Tetragonal Ti6MoW3Rh2 from first principles

Ti6MoW3Rh2 was derived from Ti3Mo2Rh (P4/mmm) by replacing 75% of the Mo by W in an ordered pattern.

Method
We optimised the atoms and lattice with plane-wave r2SCAN in VASP, keeping the symmetry. For comparison we relaxed it with PBEsol (Quantum ESPRESSO), the machine-learned potential PET-OMat-S and SG4 (VASP).

Computing times, on virtual CPUs of a shared AMD EPYC server
Method | k-points | One run
r2SCAN (VASP) | 7×7×7 | not given
PBEsol (Quantum ESPRESSO) | 7×7×7 | 5.2 min on 8 CPUs
SG4 (VASP) | 7×7×7 | not given
MS2 (VASP) | 7×7×7 | not given
PET-OMat-S | n/a | under 1 s on 1 CPU
One run is the wall time to compute the 12-atom cell from scratch, at fixed geometry with those k-points, plus any analysis of its bands, orbitals and charges, which differs between methods.

SG4 is a GGA for solids, built on the semiclassical atom's expansion to fourth order. The density of states is a broadened average over interpolated bands, and can be 20% or more from the value at the Fermi level itself.

Structure
The crystal is tetragonal (I4mm). Its primitive cell in POSCAR format:
Ti6MoW3Rh2
1.0
-3.1262 3.1262 0
-3.1262 -3.1262 0
3.1262 0 9.4949
Ti W Mo Rh
6 3 1 2
Direct
0.9994 0.9994 0.9988
0.4994 0.4994 0.9988
0.1678 0.1678 0.3355
0.6678 0.6678 0.3355
0.3331 0.3331 0.6663
0.8331 0.8331 0.6663
0.0842 0.5842 0.1684
0.5828 0.0828 0.1657
0.4165 0.9165 0.8331
0.9156 0.4156 0.8313
0.2505 0.7505 0.5009
0.7497 0.2497 0.4994

Properties
Property | Method and value
Formation energy (eV/atom) | r2SCAN gives −0.305, PBEsol gives −0.308, PET-OMat-S gives −0.285, SG4 gives −0.290
Volume per atom (Å³) | r2SCAN gives 15.47, PBEsol gives 15.08, PET-OMat-S gives 15.63, SG4 gives 15.13
Bulk modulus (GPa) | PET-OMat-S gives 181
Density of states within 0.4 eV of E_F (states/eV per atom) | r2SCAN gives 0.95, PBEsol gives 0.96, SG4 gives 0.96

It has no band gap in r2SCAN, and the states at the Fermi level are mainly Ti d and W d.

Stability
At 0 K, PET-OMat-S finds no imaginary vibration in a supercell of 48 atoms.